Relaxed structures: Cu2In

One point defect at a time was put into Cu2In: Cu vacancy; B interstitial. The perfect cell has 24 atoms. Its lattice was held, and the atoms relaxed.

Cu2In (Fd-3m), relaxed in r2SCAN:
{"group": "Fd-3m", "origin": 2, "cell": {"a": 7.055}, "sites": [["Cu", "16c", 0, 0, 0], ["In", "8b", 0.125, 0.125, 0.625]]}

Cu2In (Fd-3m), relaxed in PBEsol:
{"group": "Fd-3m", "origin": 2, "cell": {"a": 7.024}, "sites": [["Cu", "16c", 0, 0, 0], ["In", "8b", 0.125, 0.125, 0.625]]}

A neutral Cu vacancy in Cu2In (Fd-3m), 24-atom cell, relaxed in r2SCAN:
{"group": "R-3m", "cell": {"a": 9.978, "c": 12.22}, "sites": [["Cu", "9d", 0, 0.5, 0.5], ["Cu", "18f", 0, 0.2495, 0], ["Cu", "18h", 0.0828, 0.1655, 0.6644], ["In", "6c", 0, 0, 0.1274], ["In", "18h", 0.0036, 0.5018, 0.1249]]}

A neutral Cu vacancy in Cu2In (Fd-3m), 24-atom cell, relaxed in PBEsol:
{"group": "R-3m", "cell": {"a": 9.933, "c": 12.166}, "sites": [["Cu", "9d", 0, 0.5, 0.5], ["Cu", "18f", 0, 0.2495, 0], ["Cu", "18h", 0.0827, 0.1655, 0.664], ["In", "6c", 0, 0, 0.1275], ["In", "18h", 0.0039, 0.502, 0.1248]]}

A neutral B interstitial in Cu2In (Fd-3m), 24-atom cell, relaxed in r2SCAN:
25
Lattice="-7.0552 0 0 0 0 7.0552 0 7.0552 0" pbc="T T T"
Cu -0.885 2.603 0.811
Cu -4.452 6.17 0.811
Cu -2.922 1.135 0.988
Cu -5.921 4.133 0.988
In -5.679 1.376 1.627
In -1.7 5.355 1.75
B -4.162 2.893 1.958
Cu -0.999 0.811 2.626
Cu -6.244 6.056 2.626
Cu -2.37 2.81 2.774
Cu -4.245 4.686 2.774
In -3.515 0.059 3.549
In -6.996 3.541 3.549
Cu -4.411 2.645 4.22
Cu -6.185 0.87 4.33
Cu -0.892 6.163 4.407
Cu -2.603 4.452 4.548
In -1.756 1.768 5.296
In -5.287 5.299 5.296
Cu -4.401 0.879 6.049
Cu -6.176 2.654 6.049
Cu -0.792 4.468 6.284
Cu -2.587 6.263 6.284
In -3.46 3.596 6.885
In -0.063 6.992 6.856

A neutral B interstitial in Cu2In (Fd-3m), 24-atom cell, relaxed in PBEsol:
25
Lattice="-7.024 0 0 0 0 7.024 0 7.024 0" pbc="T T T"
Cu -0.883 2.583 0.8
Cu -4.441 6.141 0.8
Cu -2.921 1.133 0.994
Cu -5.891 4.103 0.994
In -5.654 1.37 1.627
In -1.704 5.32 1.738
B -4.139 2.885 1.948
Cu -0.998 0.797 2.606
Cu -6.227 6.026 2.606
Cu -2.348 2.8 2.766
Cu -4.224 4.676 2.766
In -3.494 0.066 3.534
In -6.958 3.53 3.534
Cu -4.395 2.629 4.184
Cu -6.16 0.864 4.312
Cu -0.889 6.135 4.391
Cu -2.594 4.43 4.538
In -1.736 1.761 5.271
In -5.263 5.288 5.271
Cu -4.376 0.883 6.021
Cu -6.141 2.648 6.021
Cu -0.784 4.45 6.26
Cu -2.574 6.239 6.26
In -3.456 3.568 6.844
In -0.064 6.959 6.835
